Monoclinic MgPbCdSnTe4 from first principles

MgPbCdSnTe4 was derived from Pb2CdSnTe4 (P2/m) by replacing 50% of the Pb by Mg in an ordered pattern.

Method
We optimised the atoms and lattice with plane-wave r2SCAN in our DFT code, keeping the symmetry. For comparison we relaxed it with PBEsol (our DFT code) and the machine-learned potential SevenNet-0.

Computing times, on virtual CPUs of a shared AMD EPYC server
Method | k-points | One run
r2SCAN (our DFT code) | 4×6×4 | 87 s on 1 CPU
r2SCAN (VASP) | 4×6×4 | not given
PBEsol (our DFT code) | 4×6×4 | 52 s on 1 CPU
SCAN (VASP) | 4×6×4 | not given
HSE06 (VASP) | 2×4×2 | not given
SevenNet-0 | n/a | under 1 s on 1 CPU
One run is the wall time to compute the 8-atom cell from scratch, at fixed geometry with those k-points, plus any analysis of its bands, orbitals and charges, which differs between methods. Semilocal runs correct the energies, forces and stresses of HSE06 (VASP) for a coarse k-mesh, and a single run's time leaves them out.

Structure
data_MgPbCdSnTe4
_symmetry_space_group_name_H-M 'P2/m'
_symmetry_Int_Tables_number 10
_cell_length_a 7.654
_cell_length_b 4.418
_cell_length_c 7.666
_cell_angle_alpha 90
_cell_angle_beta 109.53
_cell_angle_gamma 90
loop_
_atom_site_label
_atom_site_fract_x
_atom_site_fract_y
_atom_site_fract_z
Cd1 0 0.5 0.5
Sn1 0.5 0 0.5
Te1 0.2276 0 0.7426
Te2 0.2295 0.5 0.2425
Mg1 0 0 0
Pb1 0.5 0.5 0

Properties
Property | r2SCAN | PBEsol | SevenNet-0
Formation energy (eV/atom) | −0.517 | −0.419 | −0.471
Volume per atom (Å³) | 30.54 | 29.42 | 30.80
Bulk modulus (GPa) | n/a | 49 | 44
Shear modulus (GPa) | n/a | 22 | 18
Debye temperature from elasticity (K) | n/a | 193 | 176

It has no band gap in r2SCAN. It has none in HSE06 either. The hybrid r2SCANh+SOC in our DFT code has no result, as it ends with partly filled bands, in which exact exchange at long range can trap a run. The hybrid r2SCANh in the program VASP has no result, as it ends with partly filled bands, in which exact exchange at long range can trap a run.

Stability
At 0 K, r2SCAN finds no imaginary vibration at the zone centre. Its r2SCAN energy of mixing from Pb2CdSnTe4 and Mg2CdSnTe4 in the P2/m structure is +9 meV/atom.